Relaxed structures: ErTi2Ga4

Biaxial strain was applied to ErTi2Ga4 in the (001) plane. Positive strain is tensile. The atoms and the rest of the lattice relaxed, so that the only stress is the imposed one.

ErTi2Ga4 (I4/mmm), spin-polarized, relaxed in PBEsol (VASP):
{"group": "I4/mmm", "cell": {"a": 6.677, "c": 5.366}, "sites": [["Er", "2a", 0, 0, 0], ["Ga", "8h", 0.1976, 0.1976, 0.5], ["Ti", "4d", 0, 0.5, 0.25]]}

ErTi2Ga4 (I4/mmm), +1.5% biaxial strain in the (001) plane, other dimensions held, spin-polarized, relaxed in PBEsol (VASP) (doubtful: a control may not isolate what it is meant to, or may not be quite as described):
{"group": "I4/mmm", "cell": {"a": 6.797, "c": 5.34}, "sites": [["Er", "2a", 0, 0, 0], ["Ga", "8h", 0.1985, 0.1985, 0.5], ["Ti", "4d", 0, 0.5, 0.25]]}
